Trigonal Ba2HfZrSe6 from first principles

The starting structure is that of BaZrSe3 (P6_3/mmc), with half of the Zr replaced by Hf in one ordered arrangement.

Method
VASP relaxed the cell in PBEsol, with PBE PAW potentials (Se, Zr_sv, Ba_sv, Hf_pv), a 450 eV cutoff, Gaussian smearing of 0.1 eV. A copy was also relaxed with the machine-learned potential SevenNet-l3i5.

Computing times, on virtual CPUs of a shared server
Method | k-points | One run
PBEsol (VASP) | 5×5×5 | 3.6 min on 1 CPU
r2SCAN (VASP) | 5×5×5 | 4.5 min on 2 CPUs
SevenNet-l3i5 | n/a | under 1 s on 1 CPU
One run is the wall time to compute the 10-atom cell from scratch, at fixed geometry with those k-points, plus any analysis of its bands, orbitals and charges, which differs between methods.

A machine-learned potential finds that this structure, once disturbed, distorts and gains at least 31 meV per atom.

Structure
The crystal is trigonal, P-3m1 (No. 164), with a = 7.084 Å, c = 6.275 Å. Its sites are Se 6i (0.1749, 0.3498, 0.247); Zr 1b (0, 0, 1/2); Ba 2d (2/3, 1/3, 0.242); Hf 1a (0, 0, 0).

Stability
At 0 K, SevenNet-l3i5 finds it unstable against strain.

Properties
Formation energy (eV/atom): PBEsol gives −1.613, SevenNet-l3i5 gives −1.620
Volume per atom (Å³): PBEsol gives 27.27, SevenNet-l3i5 gives 29.30

It has no band gap in PBEsol.